Computed properties of Y4SnSbSe2 (P2/m)

The starting structure is a calculated one from the Alexandria database (agm004850576).

Structure relaxed by r2SCAN in our DFT code. Relaxed separately: PBEsol (our DFT code), the machine-learned potential PET-OMat-S and vdW-DF2 (VASP).

Computing times, on virtual CPUs of a shared AMD EPYC server
Method | k-points | One run
r2SCAN (our DFT code) | 6×9×6 | 1.8 min on 1 CPU
PBEsol (our DFT code) | 6×9×6 | 68 s on 1 CPU
vdW-DF2 (VASP) | 6×9×6 | not given
r2SCAN+SOC (our DFT code) | 6×9×6 | 81 s on 4 CPUs
HSE06 (our DFT code) | 5×7×5 | 46 s on 6 CPUs
PET-OMat-S | n/a | under 1 s on 1 CPU
One run is the wall time to compute the 8-atom cell from scratch, at fixed geometry with those k-points, plus any analysis of its bands, orbitals and charges, which differs between methods.

vdW-DF2 is the second nonlocal van der Waals functional, made for molecules. The density of states is a broadened average over interpolated bands, and can be 20% or more from the value at the Fermi level itself.

The crystal is monoclinic (P2/m). Its primitive cell in POSCAR format:
Y4SnSbSe2
1.0
7.3422 0 -0.0066
0 4.2579 0
-2.4592 0 6.9577
Se Y Sn Sb
2 4 1 1
Direct
0.5 0.5 0
0.5 0 0.5
0.2545 0 0.7549
0.7455 0 0.2451
0.2536 0.5 0.2484
0.7464 0.5 0.7516
0 0 0
0 0.5 0.5

At 0 K, PBEsol finds no imaginary vibration at the zone centre.

Formation energy (eV/atom): r2SCAN gives −1.612, PBEsol gives −1.433, PET-OMat-S gives −1.380
Volume per atom (Å³): r2SCAN gives 27.18, PBEsol gives 25.99, PET-OMat-S gives 27.18, vdW-DF2 gives 29.33
Bulk modulus (GPa): r2SCAN gives 66, PBEsol gives 69, PET-OMat-S gives 61
Density of states within 0.4 eV of E_F (states/eV per atom): r2SCAN gives 0.27, PBEsol gives 0.32, vdW-DF2 gives 0.33
Shear modulus (GPa): r2SCAN gives 42, PBEsol gives 40, PET-OMat-S gives 34
Debye temperature from elasticity (K): r2SCAN gives 295, PBEsol gives 288, PET-OMat-S gives 266

It has no band gap in r2SCAN, and the states at the Fermi level are mainly Y d. It has none in HSE06 either.